Relaxed structures: InAl3O6

In InAl3O6, one In atom in 4 was replaced by Ge, Sn or Er. All runs used one cell of 40 atoms, in which the atoms and the lattice relaxed.

Ge substituting for In in InAl3O6 (R3), 1 in 4, spin-polarized, relaxed in PBEsol (VASP):
{"group": "R3", "cell": {"a": 9.904, "c": 13.305}, "sites": [["Al", "3a", 0, 0, 0.145], ["Al", "3a", 0, 0, 0.3512], ["Al", "3a", 0, 0, 0.6544], ["Al", "9b", 0.0013, 0.5014, 0.6531], ["Al", "9b", 0.1665, 0.8322, 0.6845], ["Al", "9b", 0.1676, 0.8322, 0.4784], ["Ge", "3a", 0, 0, 0.8652], ["In", "9b", 0.1666, 0.8331, 0.201], ["O", "9b", 0.0099, 0.3378, 0.0765], ["O", "9b", 0.0107, 0.8386, 0.0779], ["O", "9b", 0.0362, 0.679, 0.5842], ["O", "9b", 0.037, 0.1805, 0.5843], ["O", "9b", 0.1487, 0.4711, 0.5827], ["O", "9b", 0.1556, 0.025, 0.2508], ["O", "9b", 0.1603, 0.6709, 0.0773], ["O", "9b", 0.1607, 0.1555, 0.744]]}

Er substituting for In in InAl3O6 (R3), 1 in 4, spin-polarized, relaxed in PBEsol (VASP):
{"group": "R3", "cell": {"a": 9.96, "c": 13.288}, "sites": [["Al", "3a", 0, 0, 0.1451], ["Al", "3a", 0, 0, 0.3508], ["Al", "3a", 0, 0, 0.6555], ["Al", "9b", 0.0008, 0.5003, 0.1448], ["Al", "9b", 0.0027, 0.5002, 0.3508], ["Al", "9b", 0.1668, 0.3359, 0.9858], ["Er", "3a", 0, 0, 0.8783], ["In", "9b", 0.1668, 0.3349, 0.2011], ["O", "9b", 0.0099, 0.8405, 0.0741], ["O", "9b", 0.0123, 0.3406, 0.0774], ["O", "9b", 0.0357, 0.1757, 0.5845], ["O", "9b", 0.0363, 0.6781, 0.5833], ["O", "9b", 0.1332, 0.4544, 0.5833], ["O", "9b", 0.1529, 0.0223, 0.2499], ["O", "9b", 0.161, 0.1557, 0.7452], ["O", "9b", 0.1612, 0.6719, 0.0766]]}
